Crystal record: CaHfO2F2 (R3m)

This crystal was built from CaTiO2F2 (R3m; itself made from LaOF by substitution) by replacing Ti by Hf.

We optimised the atoms and lattice with plane-wave PBEsol in Quantum ESPRESSO, keeping the symmetry. We then ran r2SCAN (GPAW) on the result. For comparison we relaxed it with the machine-learned potential SevenNet-0.

Computing times, on virtual CPUs of a shared server
Method | k-points | One run
PBEsol (Quantum ESPRESSO) | 8×8×8 | 3 min on 1 CPU
r2SCAN (GPAW) | 8×8×8 | not given
SevenNet-0 | n/a | under 1 s on 1 CPU
One run is the wall time to compute the 6-atom cell from scratch, at fixed geometry with those k-points, plus any analysis of its bands, orbitals and charges, which differs between methods.

In PBEsol, the conduction edge lies off the points of symmetry and was only roughly located, which at times puts the electron mass 10% or more off.

data_CaHfO2F2
_symmetry_space_group_name_H-M 'R3m'
_symmetry_Int_Tables_number 160
_cell_length_a 3.677
_cell_length_b 3.677
_cell_length_c 18.527
_cell_angle_alpha 90
_cell_angle_beta 90
_cell_angle_gamma 120
loop_
_atom_site_label
_atom_site_fract_x
_atom_site_fract_y
_atom_site_fract_z
O1 0 0 0.608
O2 0 0 0.3659
F1 0 0 0.8804
F2 0 0 0.1395
Ca1 0 0 0.7454
Hf1 0 0 0.2608

Ca has 4 F at 2.40 to 2.50 and 4 O at 2.29 to 2.54 Å; Hf has 4 F at 2.25 to 2.30 and 4 O at 1.95 to 2.14 Å.

Property | Method and value
Band gap (eV) | PBEsol gives 4.67, r2SCAN gives 5.09
Formation energy (eV/atom) | PBEsol gives −3.657, SevenNet-0 gives −3.581
Volume per atom (Å³) | PBEsol gives 12.05, SevenNet-0 gives 12.47
Bulk modulus (GPa) | SevenNet-0 gives 129
Harmonic-mean electron mass (m_e) | PBEsol gives 1.609

In PBEsol the gap is nearly direct; the valence edge is mainly O p; the conduction edge is mainly Hf d.

At 0 K, SevenNet-0 finds no imaginary vibration in a supercell of 48 atoms.